Relaxed structures: K3NbSe2Te2

Films of K3NbSe2Te2 with (110) faces were cut to different thicknesses. Each has the bulk's composition, and bare surfaces. Indices refer to the conventional cell of the ordered crystal (Fmm2). The in-plane lattice was held at the bulk's, and all atoms relaxed.

K3NbSe2Te2 (Fmm2), relaxed in r2SCAN+D3(BJ):
{"group": "Fmm2", "cell": {"a": 10.766, "b": 12.345, "c": 8.448}, "sites": [["K", "4a", 0, 0, 0.9992], ["K", "8b", 0.25, 0.25, 0.0872], ["Nb", "4a", 0, 0, 0.5132], ["Se", "8d", 0.1794, 0, 0.6781], ["Te", "8c", 0, 0.1795, 0.3396]]}

The (110) surface of K3NbSe2Te2 (Fmm2), 8.1 Å film, relaxed in HSE06:
16
Lattice="8.3547 0 0 0 8.6078 0 0 0 19.9646" pbc="T T F"
Se 5.859 1.558 6.434
Te 3.236 7.031 6.441
K 0.513 0.723 7.471
Nb 4.698 0.081 7.844
K 0.755 5.317 8.233
K 4.838 4.246 8.295
Se 3.256 1.411 9.219
Te 6.491 7.369 9.359
Te 7.872 3.065 10.605
Se 2.752 5.715 10.746
K 5.253 1.013 11.732
K 1.171 8.55 11.669
Nb 1.31 4.385 12.12
K 5.495 5.027 12.493
Te 2.772 2.727 13.523
Se 0.149 5.861 13.531

The (110) surface of K3NbSe2Te2 (Fmm2), 8.1 Å film, relaxed in PBEsol:
16
Lattice="8.1838 0 0 0 8.4232 0 0 0 19.9646" pbc="T T F"
Se 5.799 1.57 6.545
Te 3.174 6.886 6.519
K 0.541 0.704 7.595
Nb 4.63 0.091 7.956
K 0.707 5.13 8.146
K 4.749 4.161 8.343
Se 3.2 1.428 9.341
Te 6.406 7.171 9.454
Te 7.663 2.959 10.51
Se 2.685 5.64 10.623
K 1.137 8.373 11.621
K 5.179 0.918 11.819
Nb 1.256 4.302 12.009
K 5.345 4.916 12.37
Te 2.712 2.674 13.446
Se 0.087 5.782 13.42

The (110) surface of K3NbSe2Te2 (Fmm2), 8.1 Å film, relaxed in r2SCAN:
16
Lattice="8.2964 0 0 0 8.5722 0 0 0 19.9646" pbc="T T F"
Se 5.865 1.594 6.482
Te 3.238 7.007 6.461
K 0.549 0.725 7.51
Nb 4.7 0.092 7.885
K 0.743 5.233 8.16
K 4.821 4.231 8.342
Se 3.253 1.417 9.279
Te 6.495 7.323 9.394
Te 7.768 3.037 10.571
Se 2.714 5.703 10.685
K 1.146 8.517 11.622
K 5.224 0.946 11.805
Nb 1.267 4.378 12.08
K 5.417 5.011 12.454
Te 2.728 2.72 13.503
Se 0.102 5.88 13.483

The (110) surface of K3NbSe2Te2 (Fmm2), 8.1 Å film, relaxed in r2SCAN+D3(BJ):
16
Lattice="8.1871 0 0 0 8.4547 0 0 0 19.9646" pbc="T T F"
Se 5.819 1.621 6.495
Te 3.226 6.896 6.461
K 0.579 0.697 7.486
Nb 4.665 0.107 7.895
K 0.75 5.087 8.122
K 4.783 4.195 8.382
Se 3.213 1.418 9.295
Te 6.457 7.222 9.397
Te 7.618 2.994 10.568
Se 2.675 5.645 10.669
K 1.105 8.422 11.583
K 5.138 0.86 11.843
Nb 1.223 4.334 12.07
K 5.309 4.924 12.478
Te 2.662 2.669 13.503
Se 0.069 5.848 13.47

The (110) surface of K3NbSe2Te2 (Fmm2), 12.1 Å film, relaxed in HSE06:
24
Lattice="8.3547 0 0 0 8.6078 0 0 0 24.0126" pbc="T T F"
Se 5.935 1.557 6.511
Te 3.198 7.122 6.484
K 0.573 0.707 7.711
Nb 4.733 0.095 7.91
K 0.646 5.25 8.028
K 4.756 4.237 8.141
Te 6.497 7.274 9.336
Se 3.391 1.422 9.376
Te 7.92 2.964 10.497
Se 2.513 5.789 10.6
K 5.398 0.837 12.006
Nb 1.221 4.389 12.006
K 5.398 5.152 12.006
K 1.221 8.601 12.006
Se 8.283 5.789 13.413
Te 2.876 2.964 13.516
Se 7.405 1.422 14.637
Te 4.299 7.274 14.677
K 6.041 4.237 15.871
K 1.796 5.25 15.985
Nb 6.063 0.095 16.103
K 1.868 0.707 16.301
Se 4.861 1.557 17.501
Te 7.598 7.122 17.529

The (110) surface of K3NbSe2Te2 (Fmm2), 12.1 Å film, relaxed in PBEsol:
24
Lattice="8.1838 0 0 0 8.4232 0 0 0 24.0126" pbc="T T F"
Se 5.858 1.585 6.628
Te 3.142 6.954 6.572
K 0.587 0.672 7.79
Nb 4.654 0.108 8.019
K 0.628 5.066 8.045
K 4.666 4.17 8.26
Te 6.416 7.104 9.432
Se 3.293 1.432 9.479
Te 7.725 2.875 10.499
Se 2.479 5.704 10.582
K 5.288 0.793 12.006
Nb 1.196 4.3 12.006
K 5.288 4.995 12.006
K 1.196 8.42 12.006
Se 8.097 5.704 13.431
Te 2.85 2.875 13.514
Se 7.283 1.432 14.533
Te 4.159 7.104 14.58
K 5.909 4.17 15.753
Nb 5.922 0.108 15.994
K 1.764 5.066 15.968
K 1.805 0.672 16.222
Se 4.718 1.585 17.385
Te 7.433 6.954 17.44

The (110) surface of K3NbSe2Te2 (Fmm2), 12.1 Å film, relaxed in r2SCAN:
24
Lattice="8.2964 0 0 0 8.5722 0 0 0 24.0126" pbc="T T F"
Te 3.195 7.086 6.496
Se 5.923 1.597 6.551
K 0.591 0.703 7.724
Nb 4.72 0.104 7.938
K 0.642 5.18 7.999
K 4.729 4.23 8.213
Se 3.357 1.421 9.415
Te 6.493 7.242 9.366
Te 7.838 2.941 10.497
Se 2.499 5.775 10.577
K 5.36 0.822 12.006
Nb 1.212 4.369 12.006
K 5.36 5.128 12.006
K 1.212 8.56 12.006
Se 8.222 5.775 13.435
Te 2.883 2.941 13.516
Se 7.364 1.421 14.598
Te 4.228 7.242 14.647
K 5.992 4.23 15.8
K 1.783 5.18 16.014
Nb 6.001 0.104 16.074
K 1.834 0.703 16.288
Se 4.797 1.597 17.462
Te 7.526 7.086 17.517

The (110) surface of K3NbSe2Te2 (Fmm2), 12.1 Å film, relaxed in r2SCAN+D3(BJ):
24
Lattice="8.1871 0 0 0 8.4547 0 0 0 24.0126" pbc="T T F"
Te 3.174 6.974 6.513
Se 5.872 1.619 6.59
K 0.607 0.684 7.742
Nb 4.678 0.112 7.97
K 0.631 5.047 7.979
K 4.678 4.192 8.281
Se 3.307 1.413 9.45
Te 6.448 7.142 9.4
Te 7.713 2.888 10.505
Se 2.467 5.72 10.565
K 1.196 0 12.006
K 5.29 0.783 12.006
Nb 1.196 4.317 12.006
K 5.29 5.046 12.006
Se 8.112 5.72 13.448
Te 2.867 2.888 13.507
Se 7.273 1.413 14.563
Te 4.131 7.142 14.612
K 5.902 4.192 15.731
Nb 5.902 0.112 16.043
K 1.762 5.047 16.034
K 1.786 0.684 16.27
Se 4.708 1.619 17.423
Te 7.405 6.974 17.5

The (110) surface of K3NbSe2Te2 (Fmm2), 16.2 Å film, relaxed in HSE06:
32
Lattice="8.3547 0 0 0 8.6078 0 0 0 28.0606" pbc="T T F"
Se 6.014 1.562 6.433
Te 3.331 7.086 6.409
K 0.666 0.719 7.547
Nb 4.837 0.084 7.834
K 0.761 5.259 7.973
K 4.887 4.228 8.154
Se 3.46 1.398 9.28
Te 6.619 7.302 9.281
Te 7.97 3.013 10.445
Se 2.682 5.74 10.521
K 1.303 8.587 11.683
K 5.44 0.806 11.937
Nb 1.315 4.417 11.94
K 5.531 5.093 12.087
Te 2.899 2.904 13.413
Se 0.112 5.88 13.357
Te 4.33 7.208 14.648
Se 7.117 1.577 14.703
K 1.698 0.79 15.973
Nb 5.914 0.113 16.121
K 1.79 5.11 16.123
K 5.926 4.283 16.377
Se 4.548 1.436 17.539
Te 7.615 7.317 17.615
Te 0.61 2.998 18.78
Se 3.77 5.702 18.781
K 2.342 8.532 19.907
K 6.469 0.955 20.087
Nb 2.392 4.388 20.227
K 6.563 5.022 20.513
Se 1.215 5.866 21.628
Te 3.898 2.783 21.652

The (110) surface of K3NbSe2Te2 (Fmm2), 16.2 Å film, relaxed in PBEsol:
32
Lattice="8.1838 0 0 0 8.4232 0 0 0 28.0606" pbc="T T F"
Te 3.317 6.911 6.546
Se 5.985 1.569 6.588
K 0.727 0.681 7.681
Nb 4.803 0.087 7.991
K 0.801 5.073 8.042
K 4.862 4.152 8.302
Se 3.415 1.414 9.425
Te 6.579 7.12 9.429
Te 7.826 2.924 10.489
Se 2.701 5.665 10.55
K 1.329 0.004 11.74
K 5.369 0.744 11.993
Nb 1.327 4.346 11.975
K 5.45 4.927 12.151
Se 0.114 5.828 13.381
Te 2.898 2.838 13.464
Te 4.184 7.05 14.596
Se 6.967 1.616 14.679
K 1.632 0.716 15.91
Nb 5.754 0.135 16.086
K 1.713 4.956 16.067
K 5.752 4.216 16.321
Se 4.38 1.453 17.51
Te 7.439 7.135 17.572
Te 0.503 2.908 18.632
Se 3.667 5.626 18.636
K 2.219 8.363 19.758
K 6.281 0.861 20.019
Nb 2.278 4.299 20.07
K 6.355 4.893 20.379
Te 3.765 2.699 21.514
Se 1.097 5.781 21.473

The (110) surface of K3NbSe2Te2 (Fmm2), 16.2 Å film, relaxed in r2SCAN:
32
Lattice="8.2964 0 0 0 8.5722 0 0 0 28.0606" pbc="T T F"
Te 3.333 7.057 6.439
Se 6.024 1.595 6.486
K 0.7 0.713 7.593
Nb 4.838 0.094 7.88
K 0.773 5.186 7.96
K 4.876 4.223 8.215
Se 3.447 1.41 9.334
Te 6.62 7.261 9.328
Te 7.901 2.982 10.454
Se 2.667 5.737 10.52
K 1.294 8.555 11.721
K 5.411 0.781 11.958
Nb 1.303 4.403 11.952
K 5.487 5.057 12.095
Te 2.902 2.892 13.432
Se 0.086 5.869 13.38
Te 4.277 7.178 14.628
Se 7.093 1.583 14.68
K 1.691 0.771 15.966
Nb 5.875 0.117 16.109
K 1.768 5.067 16.103
K 5.885 4.269 16.34
Se 4.512 1.451 17.54
Te 7.574 7.268 17.607
Te 0.558 2.975 18.733
Se 3.732 5.696 18.726
K 2.303 8.509 19.845
K 6.406 0.9 20.101
Nb 2.341 4.38 20.181
K 6.479 4.999 20.467
Te 3.846 2.771 21.622
Se 1.155 5.881 21.575

The (110) surface of K3NbSe2Te2 (Fmm2), 16.2 Å film, relaxed in r2SCAN+D3(BJ):
32
Lattice="8.1871 0 0 0 8.4547 0 0 0 28.0606" pbc="T T F"
Te 3.294 6.946 6.489
Se 5.959 1.612 6.561
K 0.7 0.685 7.663
Nb 4.777 0.102 7.946
K 0.747 5.053 7.973
K 4.804 4.184 8.305
Se 3.38 1.404 9.403
Te 6.551 7.152 9.397
Te 7.762 2.926 10.488
Se 2.598 5.705 10.552
K 1.23 0.006 11.81
K 5.318 0.74 11.982
Nb 1.26 4.353 11.985
K 5.388 4.973 12.105
Te 2.878 2.851 13.448
Se 0.038 5.794 13.433
Se 7.046 1.567 14.627
Te 4.206 7.078 14.612
K 1.697 0.746 15.955
Nb 5.824 0.125 16.075
K 1.766 4.968 16.078
K 5.855 4.233 16.25
Se 4.486 1.477 17.508
Te 7.509 7.153 17.572
Te 0.533 2.925 18.663
Se 3.705 5.632 18.657
K 2.281 8.411 19.755
K 6.337 0.826 20.088
Nb 2.308 4.329 20.114
K 6.384 4.913 20.398
Se 1.126 5.839 21.499
Te 3.79 2.718 21.571

The (110) surface of K3NbSe2Te2 (Fmm2), 20.2 Å film, relaxed in HSE06:
40
Lattice="8.3547 0 0 0 8.6078 0 0 0 32.1085" pbc="T T F"
Se 6 1.562 6.417
Te 3.295 7.101 6.387
K 0.646 0.715 7.567
Nb 4.812 0.087 7.814
K 0.734 5.257 7.951
K 4.847 4.232 8.101
Se 3.448 1.403 9.269
Te 6.588 7.287 9.254
Te 7.98 2.99 10.418
Se 2.633 5.769 10.511
K 1.279 8.589 11.783
K 5.444 0.817 11.902
Nb 1.308 4.4 11.923
K 5.51 5.127 11.99
Te 2.937 2.918 13.387
Se 0.067 5.818 13.355
Se 7.271 1.505 14.603
Te 4.351 7.252 14.608
Nb 6.009 0.12 16.054
K 1.831 0.758 16.054
K 6.009 4.275 16.054
K 1.831 5.08 16.054
Se 4.746 1.505 17.506
Te 7.667 7.252 17.501
Te 0.726 2.918 18.721
Se 3.595 5.818 18.753
K 6.508 5.127 20.118
K 6.573 0.817 20.206
Nb 2.355 4.4 20.186
K 2.383 8.589 20.326
Se 1.03 5.769 21.597
Te 4.037 2.99 21.691
Se 0.215 1.403 22.839
Te 5.429 7.287 22.855
K 7.17 4.232 24.007
K 2.928 5.257 24.158
Nb 7.205 0.087 24.294
K 3.016 0.715 24.541
Se 6.017 1.562 25.691
Te 0.367 7.101 25.722

The (110) surface of K3NbSe2Te2 (Fmm2), 20.2 Å film, relaxed in PBEsol:
40
Lattice="8.1838 0 0 0 8.4232 0 0 0 32.1085" pbc="T T F"
Se 5.918 1.579 6.609
Te 3.229 6.933 6.556
K 0.655 0.678 7.74
Nb 4.727 0.096 8.004
K 0.716 5.073 8.046
K 4.758 4.159 8.283
Te 6.497 7.11 9.431
Se 3.352 1.417 9.455
Te 7.78 2.9 10.493
Se 2.587 5.697 10.575
K 1.236 8.417 11.889
K 5.335 0.765 11.995
Nb 1.27 4.316 11.994
K 5.383 4.971 12.071
Se 0.027 5.732 13.441
Te 2.901 2.838 13.457
Se 7.154 1.523 14.601
Te 4.231 7.08 14.612
Nb 5.886 0.133 16.054
K 1.794 0.713 16.054
K 5.886 4.209 16.054
K 1.794 4.934 16.054
Se 4.617 1.523 17.508
Te 7.541 7.08 17.496
Te 0.687 2.838 18.652
Se 3.561 5.732 18.668
K 6.389 4.971 20.037
K 6.437 0.765 20.114
Nb 2.317 4.316 20.114
K 2.352 8.417 20.219
Se 1.001 5.697 21.533
Te 3.991 2.9 21.615
Se 0.236 1.417 22.654
Te 5.274 7.11 22.678
K 7.013 4.159 23.825
Nb 7.044 0.096 24.104
K 2.871 5.073 24.062
K 2.933 0.678 24.369
Se 5.853 1.579 25.499
Te 0.359 6.933 25.552

The (110) surface of K3NbSe2Te2 (Fmm2), 20.2 Å film, relaxed in r2SCAN:
40
Lattice="8.2964 0 0 0 8.5722 0 0 0 32.1085" pbc="T T F"
Te 3.285 7.063 6.424
Se 5.99 1.592 6.479
K 0.661 0.705 7.617
Nb 4.796 0.094 7.867
K 0.73 5.183 7.944
K 4.821 4.221 8.182
Se 3.414 1.407 9.329
Te 6.575 7.249 9.309
Te 7.89 2.964 10.438
Se 2.6 5.765 10.519
K 1.25 8.556 11.825
K 5.401 0.8 11.93
Nb 1.28 4.385 11.946
K 5.451 5.095 12.011
Te 2.927 2.905 13.413
Se 0.032 5.804 13.393
Se 7.235 1.516 14.593
Te 4.298 7.219 14.602
Nb 5.967 0.124 16.054
K 1.818 0.756 16.054
K 5.967 4.267 16.054
K 1.818 5.056 16.054
Se 4.698 1.516 17.516
Te 7.635 7.219 17.506
Te 0.71 2.905 18.696
Se 3.605 5.804 18.715
K 6.482 5.095 20.097
K 6.532 0.8 20.179
Nb 2.357 4.385 20.163
K 2.386 8.556 20.284
Se 1.037 5.765 21.59
Te 4.043 2.964 21.671
Se 0.223 1.407 22.779
Te 5.358 7.249 22.799
K 7.112 4.221 23.927
Nb 7.137 0.094 24.241
K 2.907 5.183 24.164
K 2.976 0.705 24.492
Se 5.944 1.592 25.63
Te 0.351 7.063 25.684

The (110) surface of K3NbSe2Te2 (Fmm2), 20.2 Å film, relaxed in r2SCAN+D3(BJ):
40
Lattice="8.1871 0 0 0 8.4547 0 0 0 32.1085" pbc="T T F"
Te 3.248 6.951 6.492
Se 5.922 1.611 6.567
K 0.662 0.681 7.688
Nb 4.737 0.101 7.949
K 0.704 5.05 7.973
K 4.754 4.183 8.295
Se 3.348 1.401 9.415
Te 6.512 7.144 9.394
Te 7.749 2.909 10.489
Se 2.546 5.717 10.558
K 1.204 0 11.894
K 5.315 0.76 11.978
Nb 1.242 4.332 11.99
K 5.358 5.004 12.057
Te 2.895 2.856 13.45
Se 0 5.745 13.448
Se 7.15 1.522 14.589
Te 4.218 7.113 14.608
Nb 5.888 0.132 16.054
K 1.794 0.733 16.054
K 5.888 4.231 16.054
K 1.794 4.958 16.054
Se 4.626 1.522 17.519
Te 7.558 7.113 17.501
Te 0.694 2.856 18.659
Se 3.589 5.745 18.661
K 6.461 0.76 20.131
Nb 2.347 4.332 20.118
K 6.418 5.004 20.051
K 2.385 0 20.215
Te 4.027 2.909 21.62
Se 1.043 5.717 21.55
Se 0.241 1.401 22.694
Te 5.264 7.144 22.715
K 7.022 4.183 23.814
K 2.885 5.05 24.135
Nb 7.039 0.101 24.159
K 2.927 0.681 24.421
Se 5.854 1.611 25.541
Te 0.341 6.951 25.616
